Relaxed structures: ScRhNi4

One point defect at a time was put into ScRhNi4: Sc vacancy; Rh vacancy; Sc-on-Rh antisite. The perfect cell has 24 atoms. Its lattice was held, and the atoms relaxed.

ScRhNi4 (F-43m), spin-polarized, relaxed in r2SCAN:
{"group": "F-43m", "cell": {"a": 6.693}, "sites": [["Ni", "16e", 0.124, 0.124, 0.376], ["Rh", "4d", 0.25, 0.25, 0.75], ["Sc", "4a", 0, 0, 0]]}

A neutral Sc vacancy in ScRhNi4 (F-43m), 24-atom cell, spin-polarized, relaxed in r2SCAN:
{"group": "P-43m", "cell": {"a": 6.693}, "sites": [["Ni", "4e", 0.3759, 0.3759, 0.3759], ["Ni", "12i", 0.1232, 0.1232, 0.3726], ["Rh", "4e", 0.2451, 0.2451, 0.7549], ["Sc", "3c", 0, 0.5, 0.5]]}

A neutral Sc vacancy in ScRhNi4 (F-43m), 24-atom cell, spin-polarized, relaxed in PBEsol:
{"group": "P-43m", "cell": {"a": 6.65}, "sites": [["Ni", "4e", 0.3753, 0.3753, 0.3753], ["Ni", "12i", 0.1234, 0.1234, 0.3727], ["Rh", "4e", 0.2455, 0.2455, 0.7545], ["Sc", "3c", 0, 0.5, 0.5]]}

A neutral Rh vacancy in ScRhNi4 (F-43m), 24-atom cell, spin-polarized, relaxed in r2SCAN:
{"group": "P-43m", "cell": {"a": 6.693}, "sites": [["Ni", "4e", 0.1248, 0.1248, 0.1248], ["Ni", "12i", 0.1187, 0.3705, 0.3705], ["Rh", "3d", 0, 0, 0.5], ["Sc", "4e", 0.2556, 0.2556, 0.7444]]}

A neutral Rh vacancy in ScRhNi4 (F-43m), 24-atom cell, spin-polarized, relaxed in PBEsol:
{"group": "P-43m", "cell": {"a": 6.65}, "sites": [["Ni", "4e", 0.125, 0.125, 0.125], ["Ni", "12i", 0.12, 0.3714, 0.3714], ["Rh", "3d", 0, 0, 0.5], ["Sc", "4e", 0.2553, 0.2553, 0.7447]]}

A neutral Sc-on-Rh antisite in ScRhNi4 (F-43m), 24-atom cell, spin-polarized, relaxed in r2SCAN:
{"group": "P-43m", "cell": {"a": 6.693}, "sites": [["Ni", "4e", 0.127, 0.127, 0.127], ["Ni", "12i", 0.1256, 0.375, 0.375], ["Rh", "3d", 0, 0, 0.5], ["Sc", "1b", 0.5, 0.5, 0.5], ["Sc", "4e", 0.2384, 0.2384, 0.7616]]}

A neutral Sc-on-Rh antisite in ScRhNi4 (F-43m), 24-atom cell, spin-polarized, relaxed in PBEsol:
{"group": "P-43m", "cell": {"a": 6.65}, "sites": [["Ni", "4e", 0.1269, 0.1269, 0.1269], ["Ni", "12i", 0.1254, 0.3751, 0.3751], ["Rh", "3d", 0, 0, 0.5], ["Sc", "1b", 0.5, 0.5, 0.5], ["Sc", "4e", 0.2379, 0.2379, 0.7621]]}
